Orthorhombic NaCs3H4 from first principles

NaCs3H4 was derived from NaLi3H4 (Pmmm; itself made from LiH by substitution) by replacing Li by Cs.

We optimised the atoms and lattice with plane-wave r2SCAN in VASP, keeping the symmetry. We then ran the hybrid HSE06@PBE (GPAW) on the result. For comparison we relaxed it with PBE (VASP).

Computing times, on virtual CPUs of a shared server
Method | k-points | One run
r2SCAN (VASP) | 8×5×4 | not given
r2SCAN (GPAW) | 8×5×4 | 3.4 min on 2 CPUs
PBE (VASP) | 8×5×4 | not given
rSCAN (Quantum ESPRESSO) | 8×5×4 | not given
HSE06@PBE (GPAW) | 4×3×2 | 41 s on 2 CPUs
One run is the wall time to compute the 8-atom cell from scratch, at fixed geometry with those k-points, plus any analysis of its bands, orbitals and charges, which differs between methods.

A machine-learned potential finds that this structure, once disturbed, distorts and gains at least 29 meV per atom. The HSE06@PBE k-mesh misses a band edge, which was reached by a step of 0.30 eV along the r2SCAN bands.

The crystal is orthorhombic (Pmmm). Its primitive cell in fractional coordinates:
a, b, c = 4.146, 6.173, 8.774 Å; α, β, γ = 90°, 90°, 90°
H 0 0.5 0
H 0.5 0 0.7991
H 0 0.5 0.5
H 0.5 0 0.2009
Cs 0.5 0.5 0.7618
Cs 0 0 0.5
Cs 0.5 0.5 0.2382
Na 0 0 0

Cs has 6 H at 2.94 to 3.34 Å; Na has 6 H at 2.72 to 3.09 Å.

Property | Method and value
Band gap (eV) | r2SCAN gives 2.04, HSE06@PBE gives 2.56, PBE gives 1.67
Formation energy (eV/atom) | r2SCAN gives −0.185, PBE gives −0.088
Volume per atom (Å³) | r2SCAN gives 28.07, PBE gives 28.72
Harmonic-mean electron mass (m_e) | r2SCAN gives 0.494, PBE gives 0.490
Highest TO phonon at Γ (cm⁻¹) | PBE gives 765

In r2SCAN the gap is direct; the valence edge is mainly H s and Cs p; the conduction edge is mainly Cs d and Na s. Local-orbital LDA in the program SIESTA disagrees on the volume per atom, giving 25.13 Å³.

At 0 K, PBE finds it unstable, with imaginary vibration at the zone centre (down to 338i cm⁻¹).